Al4P2NSb (Pmm2)

This crystal was modelled from In4P2AsSb (Pmm2; itself made from In2PAs by substitution) by replacing In by Al, then replacing As by N.

How was it computed?
Structure relaxed by PBEsol in the program VASP. Relaxed separately: the machine-learned potential PET-OMAD-S.

Computing times, on virtual CPUs of a shared server
Method | k-points | One run
PBEsol (VASP) | 9×5×7 | 3 min on 1 CPU
PET-OMAD-S | n/a | under 1 s on 1 CPU
One run is the wall time to compute the 8-atom cell from scratch, at fixed geometry with those k-points, plus any analysis of its bands, orbitals and charges, which differs between methods.

The density of states is a broadened average over interpolated bands, and can be 20% or more from the value at the Fermi level itself. The formation energy's elemental references include orthorhombic P.

Where are the atoms?
The crystal is orthorhombic (Pmm2). Its primitive cell in extended XYZ format, in Å:
8
Lattice="0 3.6629 0 0 0 7.8696 5.1956 0 0" pbc="T T T"
P 2.539 0 6.174
P 2.539 0 1.695
N 5.146 1.831 0
Al 0.87 0 0
Al 3.985 1.831 6.354
Al 1.8 0 3.935
Al 3.985 1.831 1.516
Sb 5.113 1.831 3.935

What is known of its stability?
At 0 K, PBEsol finds no imaginary vibration at the zone centre.

What does the calculation predict?
Formation energy (eV/atom): PBEsol gives −0.492, PET-OMAD-S gives −0.499
Volume per atom (Å³): PBEsol gives 18.72, PET-OMAD-S gives 18.75
Bulk modulus (GPa): PET-OMAD-S gives 85
Density of states at E_F (states/eV per atom): PBEsol gives 0.11
Highest phonon at Γ (cm⁻¹): PBEsol gives 631, PET-OMAD-S gives 615

It has no band gap in PBEsol.